Relaxed structures: BiVO4

One point defect at a time was put into BiVO4: O vacancy (2-fold site); Bi-on-V antisite. The perfect cell has 48 atoms. Its lattice was held, and the atoms relaxed.

BiVO4 (Pbcn), relaxed in PBE:
{"group": "Pbcn", "cell": {"a": 5.077, "b": 12.086, "c": 5.39}, "sites": [["Bi", "4c", 0, 0.1131, 0.75], ["O", "8d", 0.1467, 0.3073, 0.9549], ["O", "8d", 0.2445, 0.0352, 0.0863], ["V", "4c", 0, 0.3923, 0.75]]}

A neutral O vacancy (2-fold site) in BiVO4 (Pbcn), 48-atom cell, spin-polarized, relaxed in PBE:
47
Lattice="-5.0775 0 -5.3898 5.0775 0 -5.3898 0 -12.0855 0" pbc="T T T"
Bi -0.102 -10.187 -9.197
V 0.104 -7.088 -9.24
O 1.491 -1.927 -8.974
O -1.315 -6.294 -8.451
O -1.297 -0.505 -8.534
O 0.744 -8.405 -8.209
O -0.711 -3.63 -8
O 1.16 -5.782 -7.826
O 1.186 -11.535 -7.584
O -1.666 -9.828 -7.596
Bi 0.169 -1.496 -7.271
V -0.013 -4.801 -6.938
Bi -2.504 -7.387 -6.697
V 2.516 -10.854 -6.601
V -2.717 -10.724 -6.562
Bi 2.677 -7.658 -6.468
O 3.743 -11.826 -5.874
O -1.261 -5.58 -5.88
O 0.949 -3.879 -5.942
O 3.85 -5.604 -5.777
O -4.216 -3.779 -5.689
O -2.112 -0.007 -5.59
O 1.898 -9.675 -5.496
O -3.414 -9.633 -5.494
O 3.211 -2.357 -5.239
O -0.786 -8.299 -5.108
O -1.412 -2.642 -5.137
O -3.648 -6.485 -4.961
O 4.273 -8.261 -4.928
O 1.385 -6.566 -4.904
O 1.299 -0.232 -4.89
V -2.148 -1.363 -4.38
Bi -2.461 -4.745 -4.119
Bi 2.541 -4.615 -4.12
V 2.495 -1.261 -4.137
V 0.035 -7.339 -4.006
Bi 0.008 -10.613 -3.808
O -1.175 -6.38 -3.156
O -1.075 -0.604 -3.159
O 1.65 -2.273 -3.057
O 0.721 -8.49 -2.926
O -1.716 -9.856 -2.323
O 1.254 -5.648 -2.263
O -0.793 -3.603 -2.345
O 1.068 -11.503 -2.116
Bi -0.066 -1.555 -1.459
V 0.015 -4.766 -1.352

A neutral Bi-on-V antisite in BiVO4 (Pbcn), 48-atom cell, relaxed in PBE:
48
Lattice="-5.0775 0 -5.3898 5.0775 0 -5.3898 0 -12.0855 0" pbc="T T T"
Bi -0.015 -10.688 -9.357
V 0.063 -7.362 -9.327
O -1.258 -0.414 -8.53
O 0.874 -8.462 -8.334
O -1.091 -6.395 -8.296
O 1.794 -2.295 -8.331
O -0.849 -3.54 -7.917
O -1.784 -9.785 -7.818
O 1.538 -5.757 -7.819
O 1.299 -11.634 -7.68
V 2.565 -10.801 -6.753
V -2.565 -10.801 -6.721
Bi -2.69 -7.48 -6.746
Bi 2.69 -7.48 -6.729
Bi 0 -4.987 -6.737
Bi 0 -1.551 -6.737
O 3.811 -11.716 -5.838
O -1.299 -11.634 -5.795
O 3.783 -5.603 -5.833
O 1.784 -9.785 -5.656
O -3.403 -9.739 -5.703
O -1.538 -5.757 -5.656
O -4.312 -3.733 -5.63
O 0.849 -3.54 -5.558
O 1.091 -6.395 -5.178
O -0.874 -8.462 -5.141
O -1.794 -2.295 -5.144
O 3.313 -2.327 -5.107
O -3.868 -6.539 -4.982
O 4.22 -8.35 -4.948
O -3.843 -0.406 -4.926
O 1.258 -0.414 -4.944
Bi 0.015 -10.688 -4.118
V -0.063 -7.362 -4.148
Bi -2.539 -4.514 -4.042
Bi 2.539 -4.374 -4.042
V -2.539 -1.236 -4.042
V 2.539 -1.245 -4.042
O -1.234 -0.406 -3.158
O 0.858 -8.35 -3.137
O -1.21 -6.539 -3.103
O 1.765 -2.327 -2.978
O -0.765 -3.733 -2.455
O -1.674 -9.739 -2.382
O 1.295 -5.603 -2.251
O 1.267 -11.716 -2.246
V 0 -4.764 -1.347
Bi 0 -1.335 -1.347
